Relaxed structures: CuAl4

Films of CuAl4 with (110) faces were cut to different thicknesses. Each has the bulk's composition, and bare surfaces. Indices refer to the conventional cell of the ordered crystal (I4/mmm). On the cubic axes of the simpler crystal in which Al and Cu aren't told apart, (110) is of the type {100}. The in-plane lattice was held at the bulk's, and all atoms relaxed.

The (110) surface of CuAl4 (I4/mmm), 4.0 Å film, relaxed in r2SCAN (VASP):
10
Lattice="3.976 0 0 -1.988 9.3445 0 0 0 14.9954" pbc="T T F"
Al 1.988 1.589 6.451
Al 0 3.605 6.507
Al 1.988 5.74 6.507
Al 0 7.755 6.451
Cu 0 0 6.583
Cu 1.988 0 8.413
Al 0 1.589 8.545
Al 1.988 3.605 8.488
Al 0 5.74 8.488
Al 1.988 7.755 8.545

The (110) surface of CuAl4 (I4/mmm), 4.0 Å film, relaxed in PBEsol (VASP):
10
Lattice="3.9916 0 0 -1.9958 9.3832 0 0 0 14.9954" pbc="T T F"
Al 1.996 1.607 6.433
Al 0 7.776 6.433
Al 0 3.633 6.48
Al 1.996 5.751 6.48
Cu 0 0 6.618
Cu 1.996 0 8.377
Al 1.996 3.633 8.515
Al 0 5.751 8.515
Al 0 1.607 8.563
Al 1.996 7.776 8.563

The (110) surface of CuAl4 (I4/mmm), 4.0 Å film, relaxed in LDA (CP2K):
10
Lattice="3.947 0 0 -1.9735 9.2744 0 0 0 14.9954" pbc="T T F"
Al 1.973 1.577 6.439
Al 0 7.697 6.439
Al 0 3.578 6.51
Al 1.973 5.697 6.51
Cu 0 0 6.623
Cu 1.973 0 8.372
Al 1.973 3.578 8.486
Al 0 5.697 8.486
Al 0 1.577 8.556
Al 1.973 7.697 8.556

The (110) surface of CuAl4 (I4/mmm), 6.0 Å film, relaxed in r2SCAN (VASP):
15
Lattice="3.976 0 0 -1.988 9.3445 0 0 0 16.9907" pbc="T T F"
Al 0 3.642 6.427
Al 1.988 5.702 6.427
Al 1.988 1.598 6.457
Al 0 7.747 6.457
Cu 0 0 6.671
Cu 1.988 0 8.495
Al 0 1.702 8.495
Al 1.988 3.677 8.495
Al 0 5.667 8.495
Al 1.988 7.643 8.495
Cu 0 0 10.32
Al 1.988 1.598 10.534
Al 0 7.747 10.534
Al 0 3.642 10.564
Al 1.988 5.702 10.564

The (110) surface of CuAl4 (I4/mmm), 6.0 Å film, relaxed in PBEsol (VASP):
15
Lattice="3.9916 0 0 -1.9958 9.3832 0 0 0 16.9907" pbc="T T F"
Al 1.996 1.585 6.429
Al 0 3.656 6.403
Al 1.996 5.727 6.403
Al 0 7.798 6.429
Cu 0 0 6.671
Cu 1.996 0 8.495
Al 0 1.699 8.495
Al 1.996 3.688 8.495
Al 0 5.695 8.495
Al 1.996 7.684 8.495
Cu 0 0 10.319
Al 1.996 1.585 10.562
Al 0 3.656 10.588
Al 1.996 5.727 10.588
Al 0 7.798 10.562

The (110) surface of CuAl4 (I4/mmm), 6.0 Å film, relaxed in LDA (CP2K):
15
Lattice="3.947 0 0 -1.9735 9.2744 0 0 0 16.9907" pbc="T T F"
Al 1.973 1.561 6.447
Al 0 3.612 6.429
Al 1.973 5.663 6.429
Al 0 7.713 6.447
Cu 0 0 6.694
Cu 1.973 0 8.495
Al 0 1.679 8.495
Al 1.973 3.643 8.495
Al 0 5.631 8.495
Al 1.973 7.595 8.495
Cu 0 0 10.297
Al 1.973 1.561 10.544
Al 0 7.713 10.544
Al 0 3.612 10.561
Al 1.973 5.663 10.561

The (110) surface of CuAl4 (I4/mmm), 8.0 Å film, relaxed in r2SCAN (VASP):
20
Lattice="3.976 0 0 -1.988 9.3445 0 0 0 18.9861" pbc="T T F"
Al 0 3.605 6.419
Al 1.988 5.74 6.419
Al 1.988 1.582 6.474
Al 0 7.763 6.474
Cu 0 0 6.723
Al 1.988 3.696 8.44
Al 0 5.649 8.44
Al 0 1.72 8.514
Al 1.988 7.624 8.514
Cu 1.988 0 8.56
Cu 0 0 10.426
Al 1.988 1.72 10.472
Al 0 3.696 10.546
Al 1.988 5.649 10.546
Al 0 7.624 10.472
Cu 1.988 0 12.263
Al 0 1.582 12.512
Al 1.988 7.763 12.512
Al 1.988 3.605 12.567
Al 0 5.74 12.567

The (110) surface of CuAl4 (I4/mmm), 8.0 Å film, relaxed in PBEsol (VASP):
20
Lattice="3.9916 0 0 -1.9958 9.3832 0 0 0 18.9861" pbc="T T F"
Al 1.996 1.575 6.45
Al 0 3.622 6.397
Al 1.996 5.761 6.397
Al 0 7.808 6.45
Cu 0 0 6.718
Al 1.996 3.708 8.435
Al 0 5.675 8.435
Al 0 1.717 8.51
Al 1.996 7.666 8.51
Cu 1.996 0 8.557
Cu 0 0 10.429
Al 1.996 1.717 10.476
Al 0 7.666 10.476
Al 0 3.708 10.551
Al 1.996 5.675 10.551
Cu 1.996 0 12.268
Al 0 1.575 12.536
Al 1.996 7.808 12.536
Al 1.996 3.622 12.589
Al 0 5.761 12.589

The (110) surface of CuAl4 (I4/mmm), 8.0 Å film, relaxed in LDA (CP2K):
20
Lattice="3.947 0 0 -1.9735 9.2744 0 0 0 18.9861" pbc="T T F"
Al 0 3.577 6.438
Al 1.973 5.698 6.438
Al 1.973 1.555 6.482
Al 0 7.719 6.482
Cu 0 0 6.762
Al 1.973 3.666 8.445
Al 0 5.608 8.445
Al 0 1.702 8.523
Al 1.973 7.572 8.523
Cu 1.973 0 8.569
Cu 0 0 10.417
Al 1.973 1.702 10.463
Al 0 3.666 10.541
Al 1.973 5.608 10.541
Al 0 7.572 10.463
Cu 1.973 0 12.224
Al 0 1.555 12.504
Al 1.973 3.577 12.548
Al 0 5.698 12.548
Al 1.973 7.719 12.504
